Relaxed structures: LaYO3

Films of LaYO3 with (11-20) faces were cut to different thicknesses. Each has the bulk's composition, and bare surfaces. The in-plane lattice was held at the bulk's, and all atoms relaxed.

The (11-20) surface of LaYO3 (P3m1), 9.5 Å film, relaxed in PBE (VASP):
25
Lattice="6.0472 0 0 0 6.6027 0 0 0 20.6242" pbc="T T F"
O 3.737 3.229 6.312
O 2.12 5.397 6.491
La 4.393 5.386 6.462
Y 1.57 3.202 6.726
O 0.273 1.282 6.889
O 5.992 4.351 8.027
Y 1.564 0.014 8.243
La 4.652 2.23 8.342
O 3.841 6.485 8.398
O 2.231 2.225 8.511
O 5.982 1.39 10.312
Y 1.677 3.284 10.312
O 3.885 3.566 10.312
O 1.395 5.507 10.312
La 4.927 5.589 10.312
O 2.231 2.225 12.113
O 3.841 6.485 12.226
La 4.652 2.23 12.282
Y 1.564 0.014 12.381
O 5.992 4.351 12.597
O 0.273 1.282 13.735
Y 1.57 3.202 13.898
O 2.12 5.397 14.134
La 4.393 5.386 14.162
O 3.737 3.229 14.312
